Relaxed structures: CdMoN2

In CdMoN2, every Cd atom was replaced by Mg, Ca, Mn or Co. Each began in the structure of CdMoN2, and the atoms and the lattice relaxed within its symmetry.

CdMoN2 (P63/mmc), relaxed in r2SCAN (our DFT code):
{"group": "P6_3/mmc", "cell": {"a": 2.971, "c": 11.779}, "sites": [["Cd", "2a", 0, 0, 0], ["Mo", "2c", "1/3", "2/3", 0.25], ["N", "4f", "1/3", "2/3", 0.6439]]}

CdMoN2 (P63/mmc), relaxed in PBEsol (our DFT code):
{"group": "P6_3/mmc", "cell": {"a": 2.947, "c": 11.847}, "sites": [["Cd", "2a", 0, 0, 0], ["Mo", "2c", "1/3", "2/3", 0.25], ["N", "4f", "1/3", "2/3", 0.6457]]}

CdMoN2 (P63/mmc), relaxed in AM05 (VASP):
{"group": "P6_3/mmc", "cell": {"a": 2.943, "c": 11.919}, "sites": [["Cd", "2a", 0, 0, 0], ["Mo", "2c", "1/3", "2/3", 0.25], ["N", "4f", "1/3", "2/3", 0.647]]}

CdMoN2 (P63/mmc), relaxed in optPBE-vdW (VASP):
{"group": "P6_3/mmc", "cell": {"a": 2.992, "c": 12.155}, "sites": [["Cd", "2a", 0, 0, 0], ["Mo", "2c", "1/3", "2/3", 0.25], ["N", "4f", "1/3", "2/3", 0.6478]]}

CdMoN2 (P63/mmc), relaxed in HSE06 (our DFT code):
{"group": "P6_3/mmc", "cell": {"a": 2.955, "c": 11.68}, "sites": [["Cd", "2a", 0, 0, 0], ["Mo", "2c", "1/3", "2/3", 0.25], ["N", "4f", "1/3", "2/3", 0.6438]]}

CdMoN2 (P63/mmc), relaxed in LDA (CP2K):
{"group": "P6_3/mmc", "cell": {"a": 2.941, "c": 11.837}, "sites": [["Cd", "2a", 0, 0, 0], ["Mo", "2c", "1/3", "2/3", 0.25], ["N", "4f", "1/3", "2/3", 0.6462]]}

CaMoN2 (P63/mmc), relaxed in AM05 (VASP):
{"group": "P6_3/mmc", "cell": {"a": 2.998, "c": 11.29}, "sites": [["Ca", "2a", 0, 0, 0], ["Mo", "2c", "1/3", "2/3", 0.25], ["N", "4f", "1/3", "2/3", 0.6404]]}

CaMoN2 (P63/mmc), relaxed in optPBE-vdW (VASP):
{"group": "P6_3/mmc", "cell": {"a": 3.045, "c": 11.444}, "sites": [["Ca", "2a", 0, 0, 0], ["Mo", "2c", "1/3", "2/3", 0.25], ["N", "4f", "1/3", "2/3", 0.6399]]}

CaMoN2 (P63/mmc), relaxed in HSE06 (our DFT code):
{"group": "P6_3/mmc", "cell": {"a": 3.0, "c": 11.338}, "sites": [["Ca", "2a", 0, 0, 0], ["Mo", "2c", "1/3", "2/3", 0.25], ["N", "4f", "1/3", "2/3", 0.6407]]}

MnMoN2 (P63/mmc), spin-polarized, not the ground state, unstable to distortion according to a learned potential, relaxed in r2SCAN (our DFT code):
{"group": "P6_3/mmc", "cell": {"a": 2.938, "c": 10.821}, "sites": [["Mn", "2a", 0, 0, 0], ["Mo", "2c", "1/3", "2/3", 0.25], ["N", "4f", "1/3", "2/3", 0.6314]]}

MnMoN2 (P63/mmc), spin-polarized, not the ground state, unstable to distortion according to a learned potential, relaxed in PBEsol (our DFT code):
{"group": "P6_3/mmc", "cell": {"a": 2.874, "c": 10.169}, "sites": [["Mn", "2a", 0, 0, 0], ["Mo", "2c", "1/3", "2/3", 0.25], ["N", "4f", "1/3", "2/3", 0.6206]]}

MnMoN2 (P63/mmc), spin-polarized, not the ground state, unstable to distortion according to a learned potential, relaxed in AM05 (VASP):
{"group": "P6_3/mmc", "cell": {"a": 2.87, "c": 10.207}, "sites": [["Mn", "2a", 0, 0, 0], ["Mo", "2c", "1/3", "2/3", 0.25], ["N", "4f", "1/3", "2/3", 0.622]]}

MnMoN2 (P63/mmc), spin-polarized, not the ground state, unstable to distortion according to a learned potential, relaxed in optPBE-vdW (VASP):
{"group": "P6_3/mmc", "cell": {"a": 2.957, "c": 10.839}, "sites": [["Mn", "2a", 0, 0, 0], ["Mo", "2c", "1/3", "2/3", 0.25], ["N", "4f", "1/3", "2/3", 0.6301]]}

MnMoN2 (P63/mmc), spin-polarized, not the ground state, unstable to distortion according to a learned potential, relaxed in HSE06 (our DFT code):
{"group": "P6_3/mmc", "cell": {"a": 2.921, "c": 10.862}, "sites": [["Mn", "2a", 0, 0, 0], ["Mo", "2c", "1/3", "2/3", 0.25], ["N", "4f", "1/3", "2/3", 0.6336]]}

CoMoN2 (P63/mmc), spin-polarized, relaxed in PBEsol (our DFT code):
{"group": "P6_3/mmc", "cell": {"a": 2.859, "c": 10.499}, "sites": [["Co", "2a", 0, 0, 0], ["Mo", "2c", "1/3", "2/3", 0.25], ["N", "4f", "1/3", "2/3", 0.6276]]}

CoMoN2 (P63/mmc), spin-polarized, relaxed in AM05 (VASP):
{"group": "P6_3/mmc", "cell": {"a": 2.854, "c": 10.469}, "sites": [["Co", "2a", 0, 0, 0], ["Mo", "2c", "1/3", "2/3", 0.25], ["N", "4f", "1/3", "2/3", 0.6277]]}

CoMoN2 (P63/mmc), spin-polarized, relaxed in optPBE-vdW (VASP):
{"group": "P6_3/mmc", "cell": {"a": 2.899, "c": 10.708}, "sites": [["Co", "2a", 0, 0, 0], ["Mo", "2c", "1/3", "2/3", 0.25], ["N", "4f", "1/3", "2/3", 0.6287]]}

CoMoN2 (P63/mmc), spin-polarized, relaxed in HSE06 (our DFT code):
{"group": "P6_3/mmc", "cell": {"a": 2.876, "c": 10.66}, "sites": [["Co", "2a", 0, 0, 0], ["Mo", "2c", "1/3", "2/3", 0.25], ["N", "4f", "1/3", "2/3", 0.6303]]}

CoMoN2 (P63/mmc), spin-polarized, relaxed in LDA (CP2K):
{"group": "P6_3/mmc", "cell": {"a": 2.848, "c": 10.412}, "sites": [["Co", "2a", 0, 0, 0], ["Mo", "2c", "1/3", "2/3", 0.25], ["N", "4f", "1/3", "2/3", 0.6263]]}

CoMoN2 (P63/mmc), held on the lattice of CdMoN2, spin-polarized, relaxed in r2SCAN (our DFT code):
{"group": "P6_3/mmc", "cell": {"a": 2.971, "c": 11.779}, "sites": [["Co", "2a", 0, 0, 0], ["Mo", "2c", "1/3", "2/3", 0.25], ["N", "4f", "1/3", "2/3", 0.6387]]}

CoMoN2 (P63/mmc), held on the lattice of CdMoN2, spin-polarized, relaxed in PBEsol (our DFT code):
{"group": "P6_3/mmc", "cell": {"a": 2.947, "c": 11.847}, "sites": [["Co", "2a", 0, 0, 0], ["Mo", "2c", "1/3", "2/3", 0.25], ["N", "4f", "1/3", "2/3", 0.6404]]}

CoMoN2 (P63/mmc), held on the lattice of CdMoN2, spin-polarized, relaxed in AM05 (VASP):
{"group": "P6_3/mmc", "cell": {"a": 2.943, "c": 11.919}, "sites": [["Co", "2a", 0, 0, 0], ["Mo", "2c", "1/3", "2/3", 0.25], ["N", "4f", "1/3", "2/3", 0.6415]]}

CoMoN2 (P63/mmc), held on the lattice of CdMoN2, spin-polarized, relaxed in optPBE-vdW (VASP):
{"group": "P6_3/mmc", "cell": {"a": 2.991, "c": 12.158}, "sites": [["Co", "2a", 0, 0, 0], ["Mo", "2c", "1/3", "2/3", 0.25], ["N", "4f", "1/3", "2/3", 0.6433]]}

CoMoN2 (P63/mmc), held on the lattice of CdMoN2, spin-polarized, relaxed in HSE06 (our DFT code):
{"group": "P6_3/mmc", "cell": {"a": 2.955, "c": 11.679}, "sites": [["Co", "2a", 0, 0, 0], ["Mo", "2c", "1/3", "2/3", 0.25], ["N", "4f", "1/3", "2/3", 0.6381]]}
